Relaxed structures: MnNi3S4

In MnNi3S4, one Mn atom in 4 was replaced by Cr, Ag or Sb. All runs used one cell of 32 atoms, in which the atoms and the lattice relaxed.

MnNi3S4 (P-43m), relaxed in r2SCAN+rVV10:
{"group": "P-43m", "cell": {"a": 5.078}, "sites": [["Mn", "1b", 0.5, 0.5, 0.5], ["Ni", "3c", 0, 0.5, 0.5], ["S", "4e", 0.2564, 0.2564, 0.7436]]}

Cr substituting for Mn in MnNi3S4 (P-43m), 1 in 4, relaxed in r2SCAN:
{"group": "I-43m", "cell": {"a": 10.251}, "sites": [["Cr", "2a", 0, 0, 0], ["Mn", "6b", 0, 0, 0.5], ["Ni", "12d", 0, 0.25, 0.5], ["Ni", "12e", 0, 0, 0.2523], ["S", "8c", 0.1209, 0.1209, 0.1209], ["S", "24g", 0.1204, 0.1204, 0.6204]]}

Cr substituting for Mn in MnNi3S4 (P-43m), 1 in 4, relaxed in PBEsol:
{"group": "I-43m", "cell": {"a": 10.167}, "sites": [["Cr", "2a", 0, 0, 0], ["Mn", "6b", 0, 0, 0.5], ["Ni", "12d", 0, 0.25, 0.5], ["Ni", "12e", 0, 0, 0.2519], ["S", "8c", 0.1218, 0.1218, 0.1218], ["S", "24g", 0.1212, 0.1212, 0.6213]]}

Cr substituting for Mn in MnNi3S4 (P-43m), 1 in 4, relaxed in r2SCAN+rVV10:
{"group": "I-43m", "cell": {"a": 10.19}, "sites": [["Cr", "2a", 0, 0, 0], ["Mn", "6b", 0, 0, 0.5], ["Ni", "12d", 0, 0.25, 0.5], ["Ni", "12e", 0, 0, 0.2521], ["S", "8c", 0.1218, 0.1218, 0.1218], ["S", "24g", 0.1213, 0.1213, 0.6213]]}

Ag substituting for Mn in MnNi3S4 (P-43m), 1 in 4, spin-polarized, relaxed in r2SCAN (doubtful):
{"group": "I-43m", "cell": {"a": 10.263}, "sites": [["Ag", "2a", 0, 0, 0], ["Mn", "6b", 0, 0, 0.5], ["Ni", "12d", 0, 0.25, 0.5], ["Ni", "12e", 0, 0, 0.2463], ["S", "8c", 0.1373, 0.1373, 0.1373], ["S", "24g", 0.1216, 0.1216, 0.6236]]}

Ag substituting for Mn in MnNi3S4 (P-43m), 1 in 4, spin-polarized, relaxed in PBEsol:
{"group": "I-43m", "cell": {"a": 10.099}, "sites": [["Ag", "2a", 0, 0, 0], ["Mn", "6b", 0, 0, 0.5], ["Ni", "12d", 0, 0.25, 0.5], ["Ni", "12e", 0, 0, 0.248], ["S", "8c", 0.1395, 0.1395, 0.1395], ["S", "24g", 0.1223, 0.1223, 0.623]]}

Ag substituting for Mn in MnNi3S4 (P-43m), 1 in 4, spin-polarized, relaxed in r2SCAN+rVV10 (doubtful):
{"group": "I-43m", "cell": {"a": 10.175}, "sites": [["Ag", "2a", 0, 0, 0], ["Mn", "6b", 0, 0, 0.5], ["Ni", "12d", 0, 0.25, 0.5], ["Ni", "12e", 0, 0, 0.2465], ["S", "8c", 0.1388, 0.1388, 0.1388], ["S", "24g", 0.1226, 0.1226, 0.6245]]}

Sb substituting for Mn in MnNi3S4 (P-43m), 1 in 4, relaxed in r2SCAN:
{"group": "I-43m", "cell": {"a": 10.206}, "sites": [["Mn", "6b", 0, 0, 0.5], ["Ni", "12d", 0, 0.25, 0.5], ["Ni", "12e", 0, 0, 0.2423], ["S", "8c", 0.1476, 0.1476, 0.1476], ["S", "24g", 0.1196, 0.1196, 0.6223], ["Sb", "2a", 0, 0, 0]]}

Sb substituting for Mn in MnNi3S4 (P-43m), 1 in 4, relaxed in PBEsol:
{"group": "I-43m", "cell": {"a": 10.109}, "sites": [["Mn", "6b", 0, 0, 0.5], ["Ni", "12d", 0, 0.25, 0.5], ["Ni", "12e", 0, 0, 0.2438], ["S", "8c", 0.1485, 0.1485, 0.1485], ["S", "24g", 0.1209, 0.1209, 0.6232], ["Sb", "2a", 0, 0, 0]]}

Sb substituting for Mn in MnNi3S4 (P-43m), 1 in 4, relaxed in r2SCAN+rVV10:
{"group": "I-43m", "cell": {"a": 10.142}, "sites": [["Mn", "6b", 0, 0, 0.5], ["Ni", "12d", 0, 0.25, 0.5], ["Ni", "12e", 0, 0, 0.2423], ["S", "8c", 0.1489, 0.1489, 0.1489], ["S", "24g", 0.1206, 0.1206, 0.6231], ["Sb", "2a", 0, 0, 0]]}
